Relaxed structures: Pt3Ni

The outermost plane of Ni on both faces of a (100) film of Pt3Ni was replaced by V, Co or W. The film has 16 atoms in its cell. They relaxed, at the in-plane lattice that an earlier step gave it.

A (100) film of Pt3Ni, about 8 Å thick, spin-polarized, relaxed in PBEsol:
16
Lattice="3.8271 0 0 0 7.6414 0 0 0 18.7407" pbc="T T F"
Pt 1.914 0 6.539
Pt 0 1.873 6.551
Pt 0 5.769 6.551
Ni 1.914 3.821 6.651
Ni 0 0 8.43
Pt 1.914 1.916 8.424
Pt 0 3.821 8.394
Pt 1.914 5.725 8.424
Pt 1.914 0 10.347
Pt 0 1.904 10.316
Ni 1.914 3.821 10.311
Pt 0 5.737 10.316
Ni 0 0 12.09
Pt 1.914 1.948 12.19
Pt 0 3.821 12.201
Pt 1.914 5.693 12.19

A (100) film of Pt3Ni, about 8 Å thick, spin-polarized, relaxed in r2SCAN (doubtful):
16
Lattice="3.8271 0 0 0 7.6414 0 0 0 18.7407" pbc="T T F"
Pt 1.914 0 6.459
Pt 0 1.864 6.503
Pt 0 5.777 6.503
Ni 1.914 3.821 6.607
Pt 0 3.821 8.339
Ni 0 0 8.421
Pt 1.914 1.887 8.414
Pt 1.914 5.754 8.414
Pt 0 1.933 10.326
Ni 1.914 3.821 10.319
Pt 0 5.708 10.326
Pt 1.914 0 10.402
Ni 0 0 12.134
Pt 1.914 1.957 12.237
Pt 1.914 5.685 12.237
Pt 0 3.821 12.281

A (100) film of Pt3Ni, about 8 Å thick, with V for the outermost Ni, spin-polarized, relaxed in PBEsol:
16
Lattice="3.8271 0 0 0 7.6414 0 0 0 18.6633" pbc="T T F"
Pt 1.914 0 6.442
Pt 0 1.926 6.458
Pt 0 5.715 6.458
V 1.914 3.821 6.608
Ni 0 0 8.333
Pt 0 3.821 8.301
Pt 1.914 1.908 8.365
Pt 1.914 5.734 8.365
Pt 0 1.913 10.299
Ni 1.914 3.821 10.33
Pt 0 5.728 10.299
Pt 1.914 0 10.362
V 0 0 12.056
Pt 1.914 1.894 12.205
Pt 0 3.821 12.221
Pt 1.914 5.747 12.205

A (100) film of Pt3Ni, about 8 Å thick, with V for the outermost Ni, spin-polarized, relaxed in r2SCAN (doubtful):
16
Lattice="3.8271 0 0 0 7.6414 0 0 0 18.6633" pbc="T T F"
Pt 1.914 0 6.327
Pt 0 1.862 6.435
Pt 0 5.78 6.435
V 1.914 3.821 6.542
Pt 0 3.821 8.241
Ni 0 0 8.358
Pt 1.914 1.878 8.361
Pt 1.914 5.764 8.361
Pt 0 1.943 10.302
Ni 1.914 3.821 10.305
Pt 0 5.698 10.302
Pt 1.914 0 10.422
V 0 0 12.121
Pt 1.914 1.959 12.228
Pt 1.914 5.683 12.228
Pt 0 3.821 12.336

A (100) film of Pt3Ni, about 8 Å thick, with Co for the outermost Ni, spin-polarized, relaxed in PBEsol:
16
Lattice="3.8271 0 0 0 7.6414 0 0 0 18.6633" pbc="T T F"
Pt 1.914 0 6.474
Pt 0 1.877 6.496
Pt 0 5.764 6.496
Co 1.914 3.821 6.602
Pt 0 3.821 8.33
Ni 0 0 8.378
Pt 1.914 1.909 8.38
Pt 1.914 5.733 8.38
Pt 1.914 0 10.333
Pt 0 1.912 10.283
Ni 1.914 3.821 10.285
Pt 0 5.73 10.283
Co 0 0 12.061
Pt 1.914 1.944 12.167
Pt 0 3.821 12.189
Pt 1.914 5.698 12.167

A (100) film of Pt3Ni, about 8 Å thick, with Co for the outermost Ni, spin-polarized, relaxed in r2SCAN:
16
Lattice="3.8271 0 0 0 7.6414 0 0 0 18.6633" pbc="T T F"
Pt 1.914 0 6.433
Pt 0 1.901 6.456
Co 1.914 3.821 6.462
Pt 0 5.741 6.456
Ni 0 0 8.346
Pt 0 3.821 8.333
Pt 1.914 1.905 8.369
Pt 1.914 5.737 8.369
Pt 1.914 0 10.331
Pt 0 1.916 10.294
Ni 1.914 3.821 10.318
Pt 0 5.725 10.294
Co 0 0 12.202
Pt 1.914 1.92 12.207
Pt 0 3.821 12.231
Pt 1.914 5.721 12.207

A (100) film of Pt3Ni, about 8 Å thick, with W for the outermost Ni, relaxed in PBEsol:
16
Lattice="3.8271 0 0 0 7.6414 0 0 0 18.6633" pbc="T T F"
Pt 1.914 0 6.413
Pt 0 1.99 6.356
Pt 0 5.651 6.356
W 1.914 3.821 6.547
Ni 0 0 8.266
Pt 1.914 1.888 8.347
Pt 0 3.821 8.326
Pt 1.914 5.754 8.347
Pt 1.914 0 10.337
Pt 0 1.933 10.317
Pt 0 5.709 10.317
Ni 1.914 3.821 10.397
W 0 0 12.116
Pt 1.914 1.831 12.307
Pt 0 3.821 12.25
Pt 1.914 5.811 12.307

A (100) film of Pt3Ni, about 8 Å thick, with W for the outermost Ni, relaxed in r2SCAN:
16
Lattice="3.8271 0 0 0 7.6414 0 0 0 18.6633" pbc="T T F"
Pt 0 2.021 6.29
Pt 0 5.621 6.29
Pt 1.914 0 6.366
W 1.914 3.821 6.527
Ni 0 0 8.227
Pt 1.914 1.877 8.328
Pt 0 3.821 8.317
Pt 1.914 5.764 8.328
Pt 1.914 0 10.346
Pt 0 1.944 10.335
Pt 0 5.698 10.335
Ni 1.914 3.821 10.436
W 0 0 12.136
Pt 0 3.821 12.297
Pt 1.914 1.8 12.374
Pt 1.914 5.841 12.374
